Relaxed structures: MgLaRhGe2

In MgLaRhGe2, one La atom in 5 was replaced by Sr, Ba or Ce. All runs used one cell of 25 atoms, in which the atoms and the lattice relaxed.

MgLaRhGe2 (I-4m2), relaxed in PBEsol:
{"group": "I-4m2", "cell": {"a": 4.165, "c": 11.124}, "sites": [["Ge", "4e", 0, 0, 0.3867], ["La", "2a", 0, 0, 0], ["Mg", "2c", 0, 0.5, 0.25], ["Rh", "2d", 0, 0.5, 0.75]]}

MgLaRhGe2 (I-4m2), relaxed in r2SCAN+SOC:
{"group": "I-4m2", "cell": {"a": 4.208, "c": 11.186}, "sites": [["Ge", "4e", 0, 0, 0.3858], ["La", "2a", 0, 0, 0], ["Mg", "2c", 0, 0.5, 0.25], ["Rh", "2d", 0, 0.5, 0.75]]}

MgLaRhGe2 (I-4m2), relaxed in HISS:
{"group": "I-4m2", "cell": {"a": 4.184, "c": 11.146}, "sites": [["Ge", "4e", 0, 0, 0.387], ["La", "2a", 0, 0, 0], ["Mg", "2c", 0, 0.5, 0.25], ["Rh", "2d", 0, 0.5, 0.75]]}

MgLaRhGe2 (I-4m2), relaxed in HSE06:
{"group": "I-4m2", "cell": {"a": 4.19, "c": 11.185}, "sites": [["Ge", "4e", 0, 0, 0.3867], ["La", "2a", 0, 0, 0], ["Mg", "2c", 0, 0.5, 0.25], ["Rh", "2d", 0, 0.5, 0.75]]}

Sr substituting for La in MgLaRhGe2 (I-4m2), 1 in 5, relaxed in r2SCAN:
{"group": "I-4", "cell": {"a": 9.426, "c": 11.198}, "sites": [["Ge", "4e", 0, 0, 0.3869], ["Ge", "8g", 0.1005, 0.3017, 0.8852], ["Ge", "8g", 0.1023, 0.3024, 0.1153], ["La", "8g", 0.1009, 0.3004, 0.501], ["Mg", "2d", 0, 0.5, 0.75], ["Mg", "8g", 0.0981, 0.802, 0.2491], ["Rh", "2c", 0, 0.5, 0.25], ["Rh", "8g", 0.1003, 0.7987, 0.7494], ["Sr", "2a", 0, 0, 0]]}

Sr substituting for La in MgLaRhGe2 (I-4m2), 1 in 5, relaxed in PBEsol:
{"group": "I-4", "cell": {"a": 9.328, "c": 11.143}, "sites": [["Ge", "4e", 0, 0, 0.3877], ["Ge", "8g", 0.1, 0.3017, 0.8866], ["Ge", "8g", 0.1025, 0.3021, 0.1145], ["La", "8g", 0.1006, 0.3003, 0.5005], ["Mg", "2d", 0, 0.5, 0.75], ["Mg", "8g", 0.0985, 0.8021, 0.2489], ["Rh", "2c", 0, 0.5, 0.25], ["Rh", "8g", 0.1003, 0.7984, 0.7492], ["Sr", "2a", 0, 0, 0]]}

Sr substituting for La in MgLaRhGe2 (I-4m2), 1 in 5, relaxed in r2SCAN+SOC:
{"group": "I-4", "cell": {"a": 9.424, "c": 11.199}, "sites": [["Ge", "4e", 0, 0, 0.387], ["Ge", "8g", 0.1006, 0.3017, 0.8852], ["Ge", "8g", 0.1024, 0.3023, 0.1153], ["La", "8g", 0.1009, 0.3005, 0.501], ["Mg", "2d", 0, 0.5, 0.75], ["Mg", "8g", 0.098, 0.802, 0.2491], ["Rh", "2c", 0, 0.5, 0.25], ["Rh", "8g", 0.1003, 0.7986, 0.7494], ["Sr", "2a", 0, 0, 0]]}

Sr substituting for La in MgLaRhGe2 (I-4m2), 1 in 5, relaxed in HISS:
{"group": "I-4", "cell": {"a": 9.37, "c": 11.16}, "sites": [["Ge", "4e", 0, 0, 0.3881], ["Ge", "8g", 0.1005, 0.3021, 0.8869], ["Ge", "8g", 0.1022, 0.3027, 0.1136], ["La", "8g", 0.101, 0.3002, 0.5012], ["Mg", "2d", 0, 0.5, 0.75], ["Mg", "8g", 0.0983, 0.8017, 0.249], ["Rh", "2c", 0, 0.5, 0.25], ["Rh", "8g", 0.1002, 0.7989, 0.7491], ["Sr", "2a", 0, 0, 0]]}

Sr substituting for La in MgLaRhGe2 (I-4m2), 1 in 5, relaxed in HSE06:
{"group": "I-4", "cell": {"a": 9.387, "c": 11.2}, "sites": [["Ge", "4e", 0, 0, 0.3878], ["Ge", "8g", 0.1005, 0.3021, 0.8864], ["Ge", "8g", 0.1024, 0.3028, 0.1141], ["La", "8g", 0.101, 0.3002, 0.5011], ["Mg", "2d", 0, 0.5, 0.75], ["Mg", "8g", 0.0982, 0.8019, 0.2489], ["Rh", "2c", 0, 0.5, 0.25], ["Rh", "8g", 0.1002, 0.7989, 0.7491], ["Sr", "2a", 0, 0, 0]]}

Ba substituting for La in MgLaRhGe2 (I-4m2), 1 in 5, relaxed in r2SCAN:
{"group": "I-4", "cell": {"a": 9.494, "c": 11.206}, "sites": [["Ba", "2a", 0, 0, 0], ["Ge", "4e", 0, 0, 0.386], ["Ge", "8g", 0.1014, 0.3043, 0.8845], ["Ge", "8g", 0.102, 0.3056, 0.1167], ["La", "8g", 0.1016, 0.2994, 0.5015], ["Mg", "2d", 0, 0.5, 0.75], ["Mg", "8g", 0.0986, 0.802, 0.2489], ["Rh", "2c", 0, 0.5, 0.25], ["Rh", "8g", 0.1004, 0.7978, 0.7484]]}

Ba substituting for La in MgLaRhGe2 (I-4m2), 1 in 5, relaxed in PBEsol:
{"group": "I-4", "cell": {"a": 9.391, "c": 11.144}, "sites": [["Ba", "2a", 0, 0, 0], ["Ge", "4e", 0, 0, 0.3869], ["Ge", "8g", 0.1007, 0.3041, 0.8862], ["Ge", "8g", 0.1023, 0.305, 0.1157], ["La", "8g", 0.1013, 0.2992, 0.5008], ["Mg", "2d", 0, 0.5, 0.75], ["Mg", "8g", 0.099, 0.8023, 0.2485], ["Rh", "2c", 0, 0.5, 0.25], ["Rh", "8g", 0.1004, 0.7976, 0.7484]]}

Ba substituting for La in MgLaRhGe2 (I-4m2), 1 in 5, relaxed in r2SCAN+SOC:
{"group": "I-4", "cell": {"a": 9.491, "c": 11.208}, "sites": [["Ba", "2a", 0, 0, 0], ["Ge", "4e", 0, 0, 0.3861], ["Ge", "8g", 0.1015, 0.3042, 0.8845], ["Ge", "8g", 0.1021, 0.3056, 0.1166], ["La", "8g", 0.1016, 0.2994, 0.5015], ["Mg", "2d", 0, 0.5, 0.75], ["Mg", "8g", 0.0985, 0.802, 0.2489], ["Rh", "2c", 0, 0.5, 0.25], ["Rh", "8g", 0.1004, 0.7977, 0.7485]]}

Ba substituting for La in MgLaRhGe2 (I-4m2), 1 in 5, relaxed in HISS:
{"group": "I-4", "cell": {"a": 9.437, "c": 11.166}, "sites": [["Ba", "2a", 0, 0, 0], ["Ge", "4e", 0, 0, 0.3874], ["Ge", "8g", 0.1015, 0.3061, 0.1147], ["Ge", "8g", 0.1016, 0.3047, 0.8864], ["La", "8g", 0.1019, 0.2991, 0.5017], ["Mg", "2d", 0, 0.5, 0.75], ["Mg", "8g", 0.0989, 0.8018, 0.2487], ["Rh", "2c", 0, 0.5, 0.25], ["Rh", "8g", 0.1001, 0.7979, 0.7481]]}

Ba substituting for La in MgLaRhGe2 (I-4m2), 1 in 5, relaxed in HSE06:
{"group": "I-4", "cell": {"a": 9.451, "c": 11.206}, "sites": [["Ba", "2a", 0, 0, 0], ["Ge", "4e", 0, 0, 0.387], ["Ge", "8g", 0.1014, 0.3046, 0.886], ["Ge", "8g", 0.1018, 0.3058, 0.1153], ["La", "8g", 0.1018, 0.2992, 0.5015], ["Mg", "2d", 0, 0.5, 0.75], ["Mg", "8g", 0.0989, 0.8019, 0.2487], ["Rh", "2c", 0, 0.5, 0.25], ["Rh", "8g", 0.1001, 0.7979, 0.7482]]}
